Relaxed structures: PdSeS

A uniaxial stress strained PdSeS along [010]. Positive strain is tensile. Indices refer to the conventional cell of the ordered crystal (Pca21). The atoms and the rest of the lattice relaxed, so that the only stress is the imposed one.

PdSeS (Pca21), -3% uniaxial strain along [010], relaxed in rev-vdW-DF2 (VASP):
{"group": "Pca2_1", "cell": {"a": 5.722, "b": 7.163, "c": 5.797}, "sites": [["Pd", "4a", 0.0064, 0.2636, 0.4965], ["S", "4a", 0.1123, 0.3492, 0.1159], ["Se", "4a", 0.1064, 0.8397, 0.3877]]}

PdSeS (Pca21), -1.5% uniaxial strain along [010], relaxed in rev-vdW-DF2 (VASP):
{"group": "Pca2_1", "cell": {"a": 5.702, "b": 7.274, "c": 5.785}, "sites": [["Pd", "4a", 0.0062, 0.2643, 0.4965], ["S", "4a", 0.1122, 0.3489, 0.1162], ["Se", "4a", 0.1062, 0.8382, 0.3874]]}

PdSeS (Pca21), +1.5% uniaxial strain along [010], relaxed in rev-vdW-DF2 (VASP):
{"group": "Pca2_1", "cell": {"a": 5.665, "b": 7.496, "c": 5.764}, "sites": [["Pd", "4a", 0.0061, 0.2654, 0.4965], ["S", "4a", 0.1119, 0.3485, 0.1165], ["Se", "4a", 0.1055, 0.8356, 0.387]]}

PdSeS (Pca21), +3% uniaxial strain along [010], relaxed in rev-vdW-DF2 (VASP) (doubtful):
{"group": "Pca2_1", "cell": {"a": 5.648, "b": 7.606, "c": 5.754}, "sites": [["Pd", "4a", 0.0059, 0.266, 0.4965], ["S", "4a", 0.1117, 0.3483, 0.1167], ["Se", "4a", 0.1051, 0.8344, 0.3868]]}

PdSeS (Pca21), +3% uniaxial strain along [010], other dimensions held, relaxed in rev-vdW-DF2 (VASP):
{"group": "Pca2_1", "cell": {"a": 5.682, "b": 7.606, "c": 5.774}, "sites": [["Pd", "4a", 0.0062, 0.2654, 0.4965], ["S", "4a", 0.1125, 0.3468, 0.117], ["Se", "4a", 0.1061, 0.8333, 0.3865]]}
